Trigonal Rb2PdNiH6 from first principles

Rb2PdNiH6 was built from K2PdNiH6 (P-3m1) by replacing K by Rb.

How was it computed?
r2SCAN: meta-GGA DFT (our DFT code), gave the structure
HSE06: hybrid DFT (our DFT code), relaxed for itself
PBEsol: plane-wave DFT (our DFT code), relaxed for itself
MACE-MPA-0: machine-learned potential, relaxed for itself

Computing times, on virtual CPUs of a shared AMD EPYC server
Method | k-points | One run
r2SCAN (our DFT code) | 7×7×7 | 55 s on 1 CPU
r2SCAN (VASP) | 7×7×7 | not given
PBEsol (our DFT code) | 7×7×7 | 30 s on 1 CPU
OFR2 (VASP) | 7×7×7 | not given
TPSS (VASP) | 7×7×7 | not given
HSE06 (our DFT code) | 7×7×7 | 54 s on 6 CPUs
MACE-MPA-0 | n/a | under 1 s on 1 CPU
PBEsol+DMFT (w2dynamics) | 6×6×6 | not given
One run is the wall time to compute the 10-atom cell from scratch, at fixed geometry with those k-points, plus any analysis of its bands, orbitals and charges, which differs between methods. DMFT's k-points and times are for primitive cells, which can have fewer atoms, and one run covers its bands and all the iterations of its loop.

The properties listed below are for a state with no moment on Ni.

Where are the atoms?
The crystal is trigonal (P-3m1). Its primitive cell in POSCAR format:
Rb2PdNiH6
1.0
5.892 0 0
-2.946 5.1026 0
0 0 4.9892
H Rb Ni Pd
6 2 1 1
Direct
0.1182 0.8818 0.7915
0.8818 0.1182 0.2085
0.1182 0.2363 0.7915
0.8818 0.7637 0.2085
0.7637 0.8818 0.7915
0.2363 0.1182 0.2085
0.3333 0.6667 0.2495
0.6667 0.3333 0.7505
0 0 0
0 0 0.5

What does the calculation predict?
Property | r2SCAN | HSE06 | PBEsol | MACE-MPA-0
Band gap (eV) | 0.20 | 0.68 | 0.00 | n/a
Formation energy (eV/atom) | −0.247 | −0.241 | −0.252 | −0.254
Volume per atom (Å³) | 15.00 | 15.32 | 14.76 | 14.92
Bulk modulus (GPa) | 28 | 25 | 28 | 28
Harmonic-mean electron mass (m_e) | n/a | 0.307 | n/a | n/a
Shear modulus (GPa) | 14 | 12 | 14 | 14
Debye temperature from elasticity (K) | 256 | 237 | 257 | 256
Highest TO phonon at Γ (cm⁻¹) | n/a | n/a | 1515 | 1392

The r2SCAN gap is so narrow that the bands may be crossed or inverted. Dynamical mean-field theory (PBEsol+DMFT in w2dynamics; U = 8.5 eV and J = 0.93 eV on Ni d) describes the paramagnet at 600 K. Such results depend on U and J. The paramagnet is a semimetal, or has a gap too narrow to survive at this temperature. It has no large unscreened d moment.

What is known of its stability?
At 0 K, PBEsol finds no imaginary vibration at the zone centre.